Computed properties of Ge2ScBiSb2Te8 (R3m)

This crystal was built from GeBiSbTe4 (R3m; itself made from GeSb2Te4 by substitution) by replacing 50% of the Bi by Sc in an ordered pattern. Its cell repeats the parent's along one axis only, so it is a superlattice, whose gap and energy can be far from those of a well-mixed alloy.

VASP relaxed the cell in rev-vdW-DF2, with PBE PAW potentials (Sc_sv, Ge_d, Sb, Te, Bi_d), a 500 eV cutoff, Gaussian smearing of 0.02 eV. That geometry also served for the hybrid HSE06 (VASP).

Computing times, on virtual CPUs of a shared server
Method | k-points | One run
rev-vdW-DF2 (VASP) | 4×4×4 | 5.9 min on 12 CPUs
HSE06 (VASP) | 2×2×2 | 8.9 min on 4 CPUs
One run is the wall time to compute the 14-atom cell from scratch, at fixed geometry with those k-points, plus any analysis of its bands, orbitals and charges, which differs between methods.

The HSE06 k-mesh misses a band edge, which was reached by a step of 0.30 eV along the rev-vdW-DF2 bands. Spin-orbit coupling is left out of the properties listed below, though the crystal holds Bi and Te.

Trigonal, R3m (No. 160, hexagonal axes), with a = 4.266 Å, c = 83.326 Å
Ge 3a (0, 0, 0.2841), 3a (0, 0, 0.7866)
Sb 3a (0, 0, 0.4996), 3a (0, 0, 0.9973)
Te 3a (0, 0, 0.4368), 3a (0, 0, 0.9343), 3a (0, 0, 0.0685), 3a (0, 0, 0.5640), 3a (0, 0, 0.3547), 3a (0, 0, 0.8580), 3a (0, 0, 0.1461), 3a (0, 0, 0.6433)
Sc 3a (0, 0, 0.2131)
Bi 3a (0, 0, 0.7135)

Property | Method and value
Band gap (eV) | rev-vdW-DF2 gives 0.16, HSE06 gives 0.37
Formation energy (eV/atom) | rev-vdW-DF2 gives −0.314
Volume per atom (Å³) | rev-vdW-DF2 gives 31.27

The rev-vdW-DF2 gap is so narrow that the bands may be crossed or inverted. mBJ in the program VASP has no result, as it failed a test of convergence.